Relaxed structures: KCd2F5

Films of KCd2F5 with (100) faces were cut to different thicknesses. Each has the bulk's composition, and bare surfaces. Indices refer to the conventional cell of the ordered crystal (Immm). The in-plane lattice was held at the bulk's, and all atoms relaxed.

KCd2F5 (Immm), relaxed in HSE06:
{"group": "Immm", "cell": {"a": 3.531, "b": 5.706, "c": 11.91}, "sites": [["Cd", "4j", 0, 0.5, 0.1831], ["F", "2d", 0, 0.5, 0], ["F", "8l", 0, 0.259, 0.3387], ["K", "2a", 0, 0, 0]]}

KCd2F5 (Immm), relaxed in r2SCAN+D3(BJ)-ATM:
{"group": "Immm", "cell": {"a": 3.465, "b": 5.666, "c": 11.769}, "sites": [["Cd", "4j", 0, 0.5, 0.1839], ["F", "2d", 0, 0.5, 0], ["F", "8l", 0, 0.2623, 0.3413], ["K", "2a", 0, 0, 0]]}

The (100) surface of KCd2F5 (Immm), 3.5 Å film, relaxed in HSE06:
16
Lattice="11.9111 0 0 0 5.7065 0 0 0 14.7459" pbc="T T F"
K 0 0 5.736
F 2.21 1.351 6.217
F 9.701 1.351 6.217
F 2.21 4.355 6.217
F 9.701 4.355 6.217
F 5.956 0 6.547
Cd 3.798 0 6.946
Cd 8.113 0 6.946
Cd 2.157 2.853 7.8
Cd 9.754 2.853 7.8
F 0 2.853 8.199
F 3.745 1.502 8.529
F 8.166 1.502 8.529
F 3.745 4.204 8.529
F 8.166 4.204 8.529
K 5.956 2.853 9.01

The (100) surface of KCd2F5 (Immm), 3.5 Å film, relaxed in PBEsol:
16
Lattice="11.7968 0 0 0 5.6619 0 0 0 14.7459" pbc="T T F"
K 0 0 5.773
F 2.188 1.343 6.198
F 9.609 1.343 6.198
F 2.188 4.319 6.198
F 9.609 4.319 6.198
F 5.898 0 6.567
Cd 3.755 0 6.954
Cd 8.042 0 6.954
Cd 2.144 2.831 7.792
Cd 9.653 2.831 7.792
F 0 2.831 8.179
F 3.711 1.488 8.547
F 8.086 1.488 8.547
F 3.711 4.174 8.547
F 8.086 4.174 8.547
K 5.898 2.831 8.973

The (100) surface of KCd2F5 (Immm), 3.5 Å film, relaxed in r2SCAN:
16
Lattice="11.8081 0 0 0 5.6775 0 0 0 14.7459" pbc="T T F"
K 0 0 5.749
F 2.189 1.35 6.203
F 9.62 1.35 6.203
F 2.189 4.328 6.203
F 9.62 4.328 6.203
F 5.904 0 6.572
Cd 3.758 0 6.946
Cd 8.05 0 6.946
Cd 2.146 2.839 7.8
Cd 9.662 2.839 7.8
F 0 2.839 8.174
F 3.715 1.489 8.543
F 8.093 1.489 8.543
F 3.715 4.189 8.543
F 8.093 4.189 8.543
K 5.904 2.839 8.997

The (100) surface of KCd2F5 (Immm), 3.5 Å film, relaxed in r2SCAN+D3(BJ)-ATM:
16
Lattice="11.7693 0 0 0 5.666 0 0 0 14.7459" pbc="T T F"
K 0 0 5.74
F 2.178 1.351 6.202
F 9.591 1.351 6.202
F 2.178 4.315 6.202
F 9.591 4.315 6.202
F 5.885 0 6.553
Cd 3.746 0 6.942
Cd 8.024 0 6.942
Cd 2.139 2.833 7.804
Cd 9.63 2.833 7.804
F 0 2.833 8.193
F 3.707 1.482 8.544
F 8.063 1.482 8.544
F 3.707 4.184 8.544
F 8.063 4.184 8.544
K 5.885 2.833 9.006

The (100) surface of KCd2F5 (Immm), 5.2 Å film, relaxed in HSE06:
24
Lattice="11.9111 0 0 0 5.7065 0 0 0 16.4918" pbc="T T F"
F 5.956 0 5.786
Cd 3.891 0 6.626
Cd 8.02 0 6.626
F 2.345 1.423 6.583
F 9.566 1.423 6.583
K 5.956 2.853 6.554
F 2.345 4.283 6.583
F 9.566 4.283 6.583
K 0 0 8.246
F 4.549 1.431 8.246
F 7.362 1.431 8.246
F 0 2.853 8.246
Cd 2.205 2.853 8.246
Cd 9.706 2.853 8.246
F 4.549 4.275 8.246
F 7.362 4.275 8.246
Cd 3.891 0 9.866
Cd 8.02 0 9.866
F 2.345 1.423 9.909
F 9.566 1.423 9.909
K 5.956 2.853 9.938
F 2.345 4.283 9.909
F 9.566 4.283 9.909
F 5.956 0 10.706

The (100) surface of KCd2F5 (Immm), 5.2 Å film, relaxed in PBEsol:
24
Lattice="11.7968 0 0 0 5.6619 0 0 0 16.4918" pbc="T T F"
F 5.898 0 5.811
K 5.898 2.831 6.542
F 2.298 1.415 6.572
F 9.499 1.415 6.572
F 2.298 4.246 6.572
F 9.499 4.246 6.572
Cd 3.847 0 6.652
Cd 7.95 0 6.652
K 0 0 8.246
F 4.507 1.449 8.246
F 7.29 1.449 8.246
F 0 2.831 8.246
Cd 2.209 2.831 8.246
Cd 9.588 2.831 8.246
F 4.507 4.213 8.246
F 7.29 4.213 8.246
Cd 3.847 0 9.84
Cd 7.95 0 9.84
F 2.298 1.415 9.92
F 9.499 1.415 9.92
F 2.298 4.246 9.92
F 9.499 4.246 9.92
K 5.898 2.831 9.95
F 5.898 0 10.681

The (100) surface of KCd2F5 (Immm), 5.2 Å film, relaxed in r2SCAN:
24
Lattice="11.8081 0 0 0 5.6775 0 0 0 16.4918" pbc="T T F"
F 5.904 0 5.818
K 5.904 2.839 6.543
Cd 3.846 0 6.642
Cd 7.963 0 6.642
F 2.293 1.415 6.578
F 9.515 1.415 6.578
F 2.293 4.263 6.578
F 9.515 4.263 6.578
K 0 0 8.246
F 4.502 1.446 8.246
F 7.306 1.446 8.246
F 0 2.839 8.246
Cd 2.205 2.839 8.246
Cd 9.603 2.839 8.246
F 4.502 4.231 8.246
F 7.306 4.231 8.246
Cd 3.846 0 9.85
Cd 7.963 0 9.85
F 2.293 1.415 9.913
F 9.515 1.415 9.913
K 5.904 2.839 9.949
F 2.293 4.263 9.913
F 9.515 4.263 9.913
F 5.904 0 10.674

The (100) surface of KCd2F5 (Immm), 5.2 Å film, relaxed in r2SCAN+D3(BJ)-ATM:
24
Lattice="11.7693 0 0 0 5.666 0 0 0 16.4918" pbc="T T F"
F 5.885 0 5.817
K 5.885 2.833 6.541
Cd 3.829 0 6.641
Cd 7.94 0 6.641
F 2.278 1.413 6.576
F 9.491 1.413 6.576
F 2.278 4.253 6.576
F 9.491 4.253 6.576
K 0 0 8.246
F 4.485 1.445 8.246
F 7.284 1.445 8.246
F 0 2.833 8.246
Cd 2.201 2.833 8.246
Cd 9.568 2.833 8.246
F 4.485 4.221 8.246
F 7.284 4.221 8.246
Cd 3.829 0 9.85
Cd 7.94 0 9.85
F 2.278 1.413 9.916
F 9.491 1.413 9.916
F 2.278 4.253 9.916
F 9.491 4.253 9.916
K 5.885 2.833 9.95
F 5.885 0 10.675

The (100) surface of KCd2F5 (Immm), 7.0 Å film, relaxed in HSE06:
32
Lattice="11.9111 0 0 0 5.7065 0 0 0 18.2376" pbc="T T F"
F 5.956 0 6.134
K 0 0 6.169
F 2.291 1.414 6.291
F 9.62 1.414 6.291
F 2.291 4.292 6.291
F 9.62 4.292 6.291
Cd 3.833 0 6.709
Cd 8.078 0 6.709
K 5.956 2.853 7.535
F 0 2.853 7.729
Cd 2.165 2.853 8.007
Cd 9.746 2.853 8.007
F 4.092 1.419 8.4
F 7.819 1.419 8.4
F 4.092 4.288 8.4
F 7.819 4.288 8.4
F 1.864 1.435 9.837
F 10.047 1.435 9.837
F 1.864 4.272 9.837
F 10.047 4.272 9.837
Cd 3.79 0 10.23
Cd 8.121 0 10.23
F 5.956 0 10.509
K 0 0 10.702
Cd 2.123 2.853 11.528
Cd 9.788 2.853 11.528
F 3.665 1.439 11.946
F 8.246 1.439 11.946
F 3.665 4.267 11.946
F 8.246 4.267 11.946
F 0 2.853 12.104
K 5.956 2.853 12.069

The (100) surface of KCd2F5 (Immm), 7.0 Å film, relaxed in PBEsol:
32
Lattice="11.7968 0 0 0 5.6619 0 0 0 18.2376" pbc="T T F"
F 5.898 0 6.159
K 0 0 6.294
F 2.27 1.41 6.302
F 9.527 1.41 6.302
F 2.27 4.252 6.302
F 9.527 4.252 6.302
Cd 3.795 0 6.757
Cd 8.002 0 6.757
K 5.898 2.831 7.417
F 0 2.831 7.697
Cd 2.158 2.831 8.022
Cd 9.638 2.831 8.022
F 4.081 1.432 8.426
F 7.715 1.432 8.426
F 4.081 4.23 8.426
F 7.715 4.23 8.426
F 1.817 1.399 9.812
F 9.98 1.399 9.812
F 1.817 4.263 9.812
F 9.98 4.263 9.812
Cd 3.74 0 10.216
Cd 8.057 0 10.216
F 5.898 0 10.54
K 0 0 10.821
Cd 2.104 2.831 11.481
Cd 9.693 2.831 11.481
F 3.628 1.421 11.935
F 8.168 1.421 11.935
K 5.898 2.831 11.944
F 3.628 4.241 11.935
F 8.168 4.241 11.935
F 0 2.831 12.079

The (100) surface of KCd2F5 (Immm), 7.0 Å film, relaxed in r2SCAN:
32
Lattice="11.8081 0 0 0 5.6775 0 0 0 18.2376" pbc="T T F"
F 5.904 0 6.167
K 0 0 6.339
F 2.271 1.415 6.31
F 9.537 1.415 6.31
F 2.271 4.262 6.31
F 9.537 4.262 6.31
Cd 3.797 0 6.752
Cd 8.012 0 6.752
K 5.904 2.839 7.389
F 0 2.839 7.721
Cd 2.163 2.839 8.028
Cd 9.645 2.839 8.028
F 4.085 1.435 8.423
F 7.724 1.435 8.423
F 4.085 4.242 8.423
F 7.724 4.242 8.423
F 1.819 1.404 9.814
F 9.989 1.404 9.814
F 1.819 4.274 9.814
F 9.989 4.274 9.814
Cd 3.741 0 10.21
Cd 8.067 0 10.21
F 5.904 0 10.516
K 0 0 10.849
Cd 2.107 2.839 11.486
Cd 9.701 2.839 11.486
F 3.633 1.424 11.927
F 8.175 1.424 11.927
K 5.904 2.839 11.899
F 3.633 4.254 11.927
F 8.175 4.254 11.927
F 0 2.839 12.071

The (100) surface of KCd2F5 (Immm), 7.0 Å film, relaxed in r2SCAN+D3(BJ)-ATM:
32
Lattice="11.7693 0 0 0 5.666 0 0 0 18.2376" pbc="T T F"
F 5.885 0 6.163
F 2.264 1.414 6.314
F 9.505 1.414 6.314
F 2.264 4.252 6.314
F 9.505 4.252 6.314
K 0 0 6.388
Cd 3.785 0 6.759
Cd 7.984 0 6.759
K 5.885 2.833 7.363
F 0 2.833 7.723
Cd 2.159 2.833 8.031
Cd 9.61 2.833 8.031
F 4.079 1.437 8.427
F 7.69 1.437 8.427
F 4.079 4.229 8.427
F 7.69 4.229 8.427
F 1.805 1.396 9.81
F 9.964 1.396 9.81
F 1.805 4.27 9.81
F 9.964 4.27 9.81
Cd 3.726 0 10.206
Cd 8.043 0 10.206
F 5.885 0 10.515
K 0 0 10.875
Cd 2.1 2.833 11.479
Cd 9.67 2.833 11.479
K 5.885 2.833 11.85
F 3.62 1.419 11.924
F 8.149 1.419 11.924
F 3.62 4.247 11.924
F 8.149 4.247 11.924
F 0 2.833 12.075

The (100) surface of KCd2F5 (Immm), 8.7 Å film, relaxed in HSE06:
40
Lattice="11.9111 0 0 0 5.7065 0 0 0 19.9835" pbc="T T F"
F 5.956 0 5.889
F 2.262 1.419 6.387
F 9.649 1.419 6.387
F 2.262 4.287 6.387
F 9.649 4.287 6.387
K 0 0 6.572
Cd 3.834 0 6.628
Cd 8.077 0 6.628
K 5.956 2.853 6.726
F 0 2.853 7.884
Cd 2.177 2.853 8.141
Cd 9.734 2.853 8.141
F 4.272 1.485 8.208
F 7.639 1.485 8.208
F 4.272 4.221 8.208
F 7.639 4.221 8.208
Cd 3.808 0 9.992
F 5.956 0 9.992
Cd 8.103 0 9.992
F 2.16 1.49 9.992
F 9.751 1.49 9.992
K 5.956 2.853 9.992
F 2.16 4.216 9.992
F 9.751 4.216 9.992
F 4.272 1.485 11.776
F 7.639 1.485 11.776
Cd 2.177 2.853 11.842
Cd 9.734 2.853 11.842
F 4.272 4.221 11.776
F 7.639 4.221 11.776
F 0 2.853 12.099
K 5.956 2.853 13.258
K 0 0 13.411
Cd 3.834 0 13.356
Cd 8.077 0 13.356
F 2.262 1.419 13.596
F 9.649 1.419 13.596
F 2.262 4.287 13.596
F 9.649 4.287 13.596
F 5.956 0 14.094

The (100) surface of KCd2F5 (Immm), 8.7 Å film, relaxed in PBEsol:
40
Lattice="11.7968 0 0 0 5.6619 0 0 0 19.9835" pbc="T T F"
F 5.898 0 5.934
F 2.232 1.415 6.404
F 9.565 1.415 6.404
F 2.232 4.247 6.404
F 9.565 4.247 6.404
K 0 0 6.692
Cd 3.795 0 6.674
Cd 8.002 0 6.674
K 5.898 2.831 6.727
F 0 2.831 7.882
F 4.241 1.494 8.24
F 7.556 1.494 8.24
Cd 2.174 2.831 8.159
Cd 9.623 2.831 8.159
F 4.241 4.168 8.24
F 7.556 4.168 8.24
Cd 3.756 0 9.992
F 5.898 0 9.992
Cd 8.041 0 9.992
F 2.099 1.466 9.992
F 9.698 1.466 9.992
K 5.898 2.831 9.992
F 2.099 4.196 9.992
F 9.698 4.196 9.992
F 4.241 1.494 11.743
F 7.556 1.494 11.743
F 4.241 4.168 11.743
F 7.556 4.168 11.743
Cd 2.174 2.831 11.824
Cd 9.623 2.831 11.824
F 0 2.831 12.101
K 0 0 13.292
Cd 3.795 0 13.309
Cd 8.002 0 13.309
K 5.898 2.831 13.256
F 2.232 1.415 13.58
F 9.565 1.415 13.58
F 2.232 4.247 13.58
F 9.565 4.247 13.58
F 5.898 0 14.05

The (100) surface of KCd2F5 (Immm), 8.7 Å film, relaxed in r2SCAN:
40
Lattice="11.8081 0 0 0 5.6775 0 0 0 19.9835" pbc="T T F"
F 5.904 0 5.94
F 2.233 1.417 6.415
F 9.575 1.417 6.415
F 2.233 4.261 6.415
F 9.575 4.261 6.415
Cd 3.798 0 6.666
Cd 8.01 0 6.666
K 5.904 2.839 6.728
K 0 0 6.771
F 0 2.839 7.906
F 4.242 1.493 8.241
F 7.567 1.493 8.241
Cd 2.179 2.839 8.163
Cd 9.63 2.839 8.163
F 4.242 4.184 8.241
F 7.567 4.184 8.241
Cd 3.761 0 9.992
F 5.904 0 9.992
Cd 8.047 0 9.992
F 2.099 1.467 9.992
F 9.709 1.467 9.992
K 5.904 2.839 9.992
F 2.099 4.211 9.992
F 9.709 4.211 9.992
F 4.242 1.493 11.743
F 7.567 1.493 11.743
F 4.242 4.184 11.743
F 7.567 4.184 11.743
Cd 2.179 2.839 11.821
Cd 9.63 2.839 11.821
F 0 2.839 12.077
K 0 0 13.213
Cd 3.798 0 13.318
Cd 8.01 0 13.318
K 5.904 2.839 13.256
F 2.233 1.417 13.569
F 9.575 1.417 13.569
F 2.233 4.261 13.569
F 9.575 4.261 13.569
F 5.904 0 14.044

The (100) surface of KCd2F5 (Immm), 8.7 Å film, relaxed in r2SCAN+D3(BJ)-ATM:
40
Lattice="11.7693 0 0 0 5.666 0 0 0 19.9835" pbc="T T F"
F 5.885 0 5.944
F 2.219 1.415 6.425
F 9.55 1.415 6.425
F 2.219 4.251 6.425
F 9.55 4.251 6.425
Cd 3.784 0 6.671
Cd 7.985 0 6.671
K 5.885 2.833 6.731
K 0 0 6.853
F 0 2.833 7.927
F 4.23 1.492 8.247
F 7.54 1.492 8.247
Cd 2.175 2.833 8.17
Cd 9.594 2.833 8.17
F 4.23 4.174 8.247
F 7.54 4.174 8.247
Cd 3.746 0 9.992
F 5.885 0 9.992
Cd 8.023 0 9.992
F 2.079 1.457 9.992
F 9.691 1.457 9.992
K 5.885 2.833 9.992
F 2.079 4.209 9.992
F 9.691 4.209 9.992
F 4.23 1.492 11.736
F 7.54 1.492 11.736
F 4.23 4.174 11.736
F 7.54 4.174 11.736
Cd 2.175 2.833 11.813
Cd 9.594 2.833 11.813
F 0 2.833 12.057
K 0 0 13.13
Cd 3.784 0 13.313
Cd 7.985 0 13.313
K 5.885 2.833 13.253
F 2.219 1.415 13.559
F 9.55 1.415 13.559
F 2.219 4.251 13.559
F 9.55 4.251 13.559
F 5.885 0 14.039
